Relaxed structures: Ba5O4

Films of Ba5O4 were cut with (100) or (101) faces. Each has the bulk's composition, and bare surfaces. The in-plane lattice was held at the bulk's, and all atoms relaxed.

Ba5O4 (I4/m), relaxed in PBEsol (our DFT code):
{"group": "I4/m", "cell": {"a": 8.745, "c": 5.511}, "sites": [["Ba", "2a", 0, 0, 0], ["Ba", "8h", 0.1106, 0.6866, 0.5], ["O", "8h", 0.0988, 0.7017, 0]]}

Ba5O4 (I4/m), relaxed in r2SCAN+D3(BJ) (our DFT code):
{"group": "I4/m", "cell": {"a": 8.817, "c": 5.55}, "sites": [["Ba", "2a", 0, 0, 0], ["Ba", "8h", 0.1104, 0.687, 0.5], ["O", "8h", 0.0999, 0.701, 0]]}

Ba5O4 (I4/m), relaxed in AM05 (SIESTA):
{"group": "I4/m", "cell": {"a": 8.814, "c": 5.525}, "sites": [["Ba", "2a", 0, 0, 0], ["Ba", "8h", 0.1118, 0.6864, 0.5], ["O", "8h", 0.0993, 0.7012, 0]]}

The (100) surface of Ba5O4 (I4/m), 8.7 Å film, relaxed in r2SCAN (our DFT code):
18
Lattice="8.8616 0 0 0 5.5722 0 0 0 20.9005" pbc="T T F"
Ba 8.37 2.786 6.367
Ba 2.132 0 6.597
O 8.674 0 6.82
O 1.923 2.786 7.333
Ba 4.538 2.786 8.153
O 7.321 2.786 8.615
Ba 7.442 0 8.934
Ba 1.063 2.786 9.775
O 0.764 0 10.443
O 3.667 2.786 10.457
Ba 3.368 0 11.126
Ba 5.851 2.786 11.967
O 5.972 0 12.286
Ba 8.755 0 12.748
O 2.508 0 13.568
O 4.618 2.786 14.081
Ba 2.299 2.786 14.304
Ba 4.923 0 14.533

The (100) surface of Ba5O4 (I4/m), 8.7 Å film, relaxed in PBEsol (our DFT code):
18
Lattice="8.745 0 0 0 5.5108 0 0 0 20.9005" pbc="T T F"
Ba 8.459 2.755 6.255
Ba 2.297 0 6.61
O 8.729 0 6.706
O 2.056 2.755 7.341
Ba 4.588 2.755 8.245
O 7.373 2.755 8.43
Ba 7.449 0 8.752
Ba 1.073 2.755 9.737
O 0.723 0 10.399
O 3.65 2.755 10.501
Ba 3.3 0 11.163
Ba 5.669 2.755 12.148
O 5.744 0 12.471
Ba 8.529 0 12.655
O 2.316 0 13.56
O 4.389 2.755 14.195
Ba 2.075 2.755 14.291
Ba 4.659 0 14.646

The (100) surface of Ba5O4 (I4/m), 8.7 Å film, relaxed in r2SCAN+D3(BJ) (our DFT code):
18
Lattice="8.8176 0 0 0 5.5497 0 0 0 20.9005" pbc="T T F"
Ba 8.225 2.775 6.458
Ba 2.031 0 6.622
O 8.539 0 6.909
O 1.838 2.775 7.353
Ba 4.458 2.775 8.113
O 7.203 2.775 8.743
Ba 7.336 0 9.057
Ba 1.04 2.775 9.811
O 3.64 2.775 10.426
O 0.769 0 10.475
Ba 3.369 0 11.09
Ba 5.89 2.775 11.844
O 6.023 0 12.158
Ba 8.769 0 12.787
O 2.571 0 13.547
O 4.688 2.775 13.992
Ba 2.378 2.775 14.278
Ba 5.001 0 14.443

The (100) surface of Ba5O4 (I4/m), 8.7 Å film, relaxed in AM05 (SIESTA):
18
Lattice="8.8143 0 0 0 5.5256 0 0 0 20.9005" pbc="T T F"
Ba 8.788 2.763 6.142
O 0.15 0 6.483
Ba 2.517 0 6.708
O 2.262 2.763 7.226
O 7.561 2.763 8.225
Ba 4.741 2.763 8.375
Ba 7.57 0 8.538
Ba 1.1 2.763 9.717
O 0.683 0 10.284
O 3.724 2.763 10.617
Ba 3.307 0 11.184
Ba 5.651 2.763 12.363
Ba 8.481 0 12.525
O 5.661 0 12.675
O 2.145 0 13.674
Ba 1.89 2.763 14.193
O 4.257 2.763 14.417
Ba 4.434 0 14.758

The (101) surface of Ba5O4 (I4/m), 9.3 Å film, relaxed in r2SCAN (our DFT code):
18
Lattice="6.8576 0.002 0 -1.1339 6.7632 0 0 0 21.2931" pbc="T T F"
Ba 3.652 4.61 6.458
Ba 1.482 0.329 7.267
O 2.562 2.574 7.456
Ba 4.832 1.678 8.131
O 5.528 4.326 8.084
O 2.398 5.971 8.353
Ba 1.022 3.684 9.073
O 0.249 0.965 9.504
Ba 4.642 5.467 10.13
Ba 2.26 0.301 11.163
O -0.205 4.802 11.789
Ba 5.88 2.084 12.22
O 3.37 6.561 12.94
O 1.374 1.442 13.209
Ba 2.07 4.09 13.162
O 4.339 3.194 13.837
Ba 5.42 5.439 14.026
Ba 3.249 1.159 14.835

The (101) surface of Ba5O4 (I4/m), 9.3 Å film, relaxed in PBEsol (our DFT code):
18
Lattice="6.7698 -0.0001 0 -1.1214 6.6762 0 0 0 21.2931" pbc="T T F"
Ba 3.618 4.532 6.479
Ba 1.469 0.299 7.296
O 2.549 2.524 7.481
Ba 4.799 1.627 8.128
O 5.468 4.238 8.101
O 2.389 5.863 8.291
Ba 1.035 3.627 9.094
O 0.276 0.929 9.488
Ba 4.59 5.382 10.119
Ba 2.222 0.31 11.174
O -0.234 4.763 11.805
Ba 5.777 2.065 12.2
O 3.301 6.506 13.002
O 1.344 1.454 13.192
Ba 2.013 4.065 13.165
O 4.263 3.168 13.812
Ba 5.342 5.393 13.997
Ba 3.193 1.16 14.814

The (101) surface of Ba5O4 (I4/m), 9.3 Å film, relaxed in r2SCAN+D3(BJ) (our DFT code):
18
Lattice="6.8246 0.0011 0 -1.1293 6.7305 0 0 0 21.2931" pbc="T T F"
Ba 3.61 4.6 6.464
Ba 1.439 0.314 7.286
O 2.529 2.566 7.472
Ba 4.793 1.679 8.129
O 5.5 4.353 8.071
O 2.371 5.961 8.384
Ba 0.999 3.669 9.101
O 0.227 0.973 9.53
Ba 4.6 5.442 10.144
Ba 2.268 0.297 11.149
O -0.184 4.765 11.763
Ba 5.869 2.071 12.192
O 3.367 6.51 12.91
O 1.367 1.387 13.222
Ba 2.075 4.061 13.164
O 4.339 3.173 13.821
Ba 5.429 5.426 14.007
Ba 3.258 1.139 14.829

The (101) surface of Ba5O4 (I4/m), 9.3 Å film, relaxed in AM05 (SIESTA):
18
Lattice="6.8175 0.0049 0 -1.1244 6.7242 0 0 0 21.2931" pbc="T T F"
Ba 3.527 4.764 6.57
O 2.473 2.646 7.344
Ba 1.339 0.363 7.369
O 5.46 4.386 8.014
Ba 4.691 1.758 8.235
O 2.281 6.002 8.434
Ba 0.957 3.68 9.115
O 0.218 1.022 9.536
Ba 4.574 5.435 10.175
Ba 2.289 0.304 11.118
O -0.171 4.712 11.757
Ba 5.907 2.058 12.178
O 3.459 6.461 12.859
Ba 2.173 3.98 13.058
O 1.404 1.353 13.279
O 4.391 3.093 13.949
Ba 5.525 5.376 13.924
Ba 3.337 0.974 14.723
